Relaxed structures: NbWO4

In NbWO4, a fraction x of the W atoms was replaced by Ru. Every composition used one cell of 12 atoms with 2 of these sites, and the atoms and the lattice relaxed.

NbRuO4 (P21/c), spin-polarized, unstable to distortion according to a learned potential, relaxed in PBE (VASP):
{"group": "P2_1/c", "cell": {"a": 4.99, "b": 4.982, "c": 5.003, "beta": 90.26}, "sites": [["Nb", "2a", 0, 0, 0], ["O", "4e", 0.1525, 0.1537, 0.6541], ["O", "4e", 0.3416, 0.658, 0.6559], ["Ru", "2d", 0.5, 0, 0.5]]}
